Relaxed structures: TiMoS4

Biaxial strain was applied to TiMoS4 in the (0001) plane. Positive strain is tensile. The atoms and the rest of the lattice relaxed, so that the only stress is the imposed one.

TiMoS4 (P-6m2), -1.5% biaxial strain in the (0001) plane, relaxed in PBE+D3(BJ) (GPAW):
{"group": "P-6m2", "cell": {"a": 3.17, "c": 11.917}, "sites": [["Mo", "1c", "1/3", "2/3", 0], ["S", "2g", 0, 0, 0.1306], ["S", "2h", "1/3", "2/3", 0.3707], ["Ti", "1b", 0, 0, 0.5]]}

TiMoS4 (P-6m2), -3% biaxial strain in the (0001) plane, relaxed in PBE+D3(BJ) (GPAW):
{"group": "P-6m2", "cell": {"a": 3.122, "c": 11.977}, "sites": [["Mo", "1c", "1/3", "2/3", 0], ["S", "2g", 0, 0, 0.1313], ["S", "2h", "1/3", "2/3", 0.3702], ["Ti", "1b", 0, 0, 0.5]]}

TiMoS4 (P-6m2), -4.5% biaxial strain in the (0001) plane, relaxed in PBE+D3(BJ) (GPAW):
{"group": "P-6m2", "cell": {"a": 3.074, "c": 12.045}, "sites": [["Mo", "1c", "1/3", "2/3", 0], ["S", "2g", 0, 0, 0.132], ["S", "2h", "1/3", "2/3", 0.3696], ["Ti", "1b", 0, 0, 0.5]]}

TiMoS4 (P-6m2), -4.5% biaxial strain in the (0001) plane, other dimensions held, relaxed in PBE+D3(BJ) (GPAW):
{"group": "P-6m2", "cell": {"a": 3.074, "c": 11.859}, "sites": [["Mo", "1c", "1/3", "2/3", 0], ["S", "2g", 0, 0, 0.1338], ["S", "2h", "1/3", "2/3", 0.3679], ["Ti", "1b", 0, 0, 0.5]]}
